Relaxed structures: FeIr3Sn4

Biaxial strain was applied to FeIr3Sn4 in the (0001) plane. Positive strain is tensile. Indices refer to the conventional cell of the ordered crystal (R3). On the cubic axes of the simpler crystal in which Fe and Ir aren't told apart, (0001) is of the type {111}. The atoms and the rest of the lattice relaxed, so that the only stress is the imposed one.

FeIr3Sn4 (R3), +0.8% biaxial strain in the (0001) plane, spin-polarized, not the ground state, relaxed in PBEsol:
{"group": "R3", "cell": {"a": 7.326, "c": 8.756}, "sites": [["Fe", "3a", 0, 0, 0.3539], ["Ir", "9b", 0.0943, 0.6997, 0.5476], ["Sn", "3a", 0, 0, 0.6574], ["Sn", "9b", 0.0469, 0.2742, 0.1153]]}

FeIr3Sn4 (R3), +1.6% biaxial strain in the (0001) plane, spin-polarized, not the ground state, relaxed in PBEsol:
{"group": "R3", "cell": {"a": 7.385, "c": 8.649}, "sites": [["Fe", "3a", 0, 0, 0.3541], ["Ir", "9b", 0.0889, 0.7001, 0.5472], ["Sn", "3a", 0, 0, 0.6602], ["Sn", "9b", 0.0447, 0.2737, 0.1147]]}

FeIr3Sn4 (R3), +2.4% biaxial strain in the (0001) plane, spin-polarized, not the ground state, relaxed in PBEsol:
{"group": "R3", "cell": {"a": 7.443, "c": 8.555}, "sites": [["Fe", "3a", 0, 0, 0.3543], ["Ir", "9b", 0.0838, 0.7006, 0.5468], ["Sn", "3a", 0, 0, 0.6635], ["Sn", "9b", 0.0426, 0.2731, 0.1139]]}

FeIr3Sn4 (R3), +2.4% biaxial strain in the (0001) plane, other dimensions held, spin-polarized, not the ground state, relaxed in PBEsol:
{"group": "R3", "cell": {"a": 7.443, "c": 8.87}, "sites": [["Fe", "3a", 0, 0, 0.3581], ["Ir", "9b", 0.0884, 0.6956, 0.5466], ["Sn", "3a", 0, 0, 0.6609], ["Sn", "9b", 0.0464, 0.2754, 0.1138]]}
